Relaxed structures: MgSiO3

A uniaxial stress strained MgSiO3 along [100]. Positive strain is tensile. The atoms and the rest of the lattice relaxed, so that the only stress is the imposed one.

MgSiO3 (Cmcm), -1.2% uniaxial strain along [100], relaxed in HSE06 (VASP):
{"group": "Cmcm", "cell": {"a": 2.647, "b": 9.088, "c": 6.654}, "sites": [["Mg", "4c", 0, 0.2592, 0.75], ["O", "4c", 0, 0.0731, 0.25], ["O", "8f", 0, 0.3741, 0.0564], ["Si", "4a", 0, 0, 0]]}

MgSiO3 (Cmcm), -1.2% uniaxial strain along [100], relaxed in PBEsol (VASP):
{"group": "Cmcm", "cell": {"a": 2.661, "b": 9.115, "c": 6.678}, "sites": [["Mg", "4c", 0, 0.259, 0.75], ["O", "4c", 0, 0.0733, 0.25], ["O", "8f", 0, 0.3731, 0.0563], ["Si", "4a", 0, 0, 0]]}

MgSiO3 (Cmcm), -1.2% uniaxial strain along [100], relaxed in r2SCAN (VASP):
{"group": "Cmcm", "cell": {"a": 2.652, "b": 9.087, "c": 6.662}, "sites": [["Mg", "4c", 0, 0.2588, 0.75], ["O", "4c", 0, 0.0736, 0.25], ["O", "8f", 0, 0.3736, 0.0567], ["Si", "4a", 0, 0, 0]]}

MgSiO3 (Cmcm), -1.2% uniaxial strain along [100], relaxed in r2SCAN+D3(BJ) (VASP):
{"group": "Cmcm", "cell": {"a": 2.644, "b": 9.046, "c": 6.639}, "sites": [["Mg", "4c", 0, 0.2583, 0.75], ["O", "4c", 0, 0.0736, 0.25], ["O", "8f", 0, 0.3732, 0.0569], ["Si", "4a", 0, 0, 0]]}

MgSiO3 (Cmcm), +1.2% uniaxial strain along [100], relaxed in HSE06 (VASP):
{"group": "Cmcm", "cell": {"a": 2.711, "b": 9.075, "c": 6.629}, "sites": [["Mg", "4c", 0, 0.2612, 0.75], ["O", "4c", 0, 0.0721, 0.25], ["O", "8f", 0, 0.374, 0.055], ["Si", "4a", 0, 0, 0]]}

MgSiO3 (Cmcm), +1.2% uniaxial strain along [100], relaxed in PBEsol (VASP):
{"group": "Cmcm", "cell": {"a": 2.725, "b": 9.1, "c": 6.655}, "sites": [["Mg", "4c", 0, 0.2609, 0.75], ["O", "4c", 0, 0.0724, 0.25], ["O", "8f", 0, 0.373, 0.055], ["Si", "4a", 0, 0, 0]]}

MgSiO3 (Cmcm), +1.2% uniaxial strain along [100], relaxed in r2SCAN (VASP):
{"group": "Cmcm", "cell": {"a": 2.717, "b": 9.074, "c": 6.638}, "sites": [["Mg", "4c", 0, 0.2608, 0.75], ["O", "4c", 0, 0.0726, 0.25], ["O", "8f", 0, 0.3735, 0.0553], ["Si", "4a", 0, 0, 0]]}

MgSiO3 (Cmcm), +1.2% uniaxial strain along [100], relaxed in r2SCAN+D3(BJ) (VASP):
{"group": "Cmcm", "cell": {"a": 2.708, "b": 9.032, "c": 6.615}, "sites": [["Mg", "4c", 0, 0.2602, 0.75], ["O", "4c", 0, 0.0727, 0.25], ["O", "8f", 0, 0.3731, 0.0555], ["Si", "4a", 0, 0, 0]]}

MgSiO3 (Cmcm), +2.4% uniaxial strain along [100], relaxed in HSE06 (VASP):
{"group": "Cmcm", "cell": {"a": 2.744, "b": 9.07, "c": 6.617}, "sites": [["Mg", "4c", 0, 0.2623, 0.75], ["O", "4c", 0, 0.0715, 0.25], ["O", "8f", 0, 0.3739, 0.0543], ["Si", "4a", 0, 0, 0]]}

MgSiO3 (Cmcm), +2.4% uniaxial strain along [100], relaxed in PBEsol (VASP):
{"group": "Cmcm", "cell": {"a": 2.758, "b": 9.094, "c": 6.643}, "sites": [["Mg", "4c", 0, 0.2619, 0.75], ["O", "4c", 0, 0.0719, 0.25], ["O", "8f", 0, 0.3729, 0.0543], ["Si", "4a", 0, 0, 0]]}

MgSiO3 (Cmcm), +2.4% uniaxial strain along [100], relaxed in r2SCAN (VASP):
{"group": "Cmcm", "cell": {"a": 2.749, "b": 9.07, "c": 6.625}, "sites": [["Mg", "4c", 0, 0.2619, 0.75], ["O", "4c", 0, 0.072, 0.25], ["O", "8f", 0, 0.3734, 0.0545], ["Si", "4a", 0, 0, 0]]}

MgSiO3 (Cmcm), +2.4% uniaxial strain along [100], relaxed in r2SCAN+D3(BJ) (VASP):
{"group": "Cmcm", "cell": {"a": 2.74, "b": 9.027, "c": 6.603}, "sites": [["Mg", "4c", 0, 0.2612, 0.75], ["O", "4c", 0, 0.0721, 0.25], ["O", "8f", 0, 0.373, 0.0548], ["Si", "4a", 0, 0, 0]]}

MgSiO3 (Cmcm), +2.4% uniaxial strain along [100], other dimensions held, relaxed in HSE06 (VASP):
{"group": "Cmcm", "cell": {"a": 2.744, "b": 9.081, "c": 6.642}, "sites": [["Mg", "4c", 0, 0.2624, 0.75], ["O", "4c", 0, 0.0716, 0.25], ["O", "8f", 0, 0.3741, 0.0542], ["Si", "4a", 0, 0, 0]]}

MgSiO3 (Cmcm), +2.4% uniaxial strain along [100], other dimensions held, relaxed in PBEsol (VASP):
{"group": "Cmcm", "cell": {"a": 2.758, "b": 9.107, "c": 6.666}, "sites": [["Mg", "4c", 0, 0.262, 0.75], ["O", "4c", 0, 0.0719, 0.25], ["O", "8f", 0, 0.3731, 0.0542], ["Si", "4a", 0, 0, 0]]}

MgSiO3 (Cmcm), +2.4% uniaxial strain along [100], other dimensions held, relaxed in r2SCAN (VASP):
{"group": "Cmcm", "cell": {"a": 2.749, "b": 9.08, "c": 6.65}, "sites": [["Mg", "4c", 0, 0.262, 0.75], ["O", "4c", 0, 0.072, 0.25], ["O", "8f", 0, 0.3735, 0.0545], ["Si", "4a", 0, 0, 0]]}

MgSiO3 (Cmcm), +2.4% uniaxial strain along [100], other dimensions held, relaxed in r2SCAN+D3(BJ) (VASP):
{"group": "Cmcm", "cell": {"a": 2.74, "b": 9.038, "c": 6.627}, "sites": [["Mg", "4c", 0, 0.2614, 0.75], ["O", "4c", 0, 0.0722, 0.25], ["O", "8f", 0, 0.3731, 0.0547], ["Si", "4a", 0, 0, 0]]}
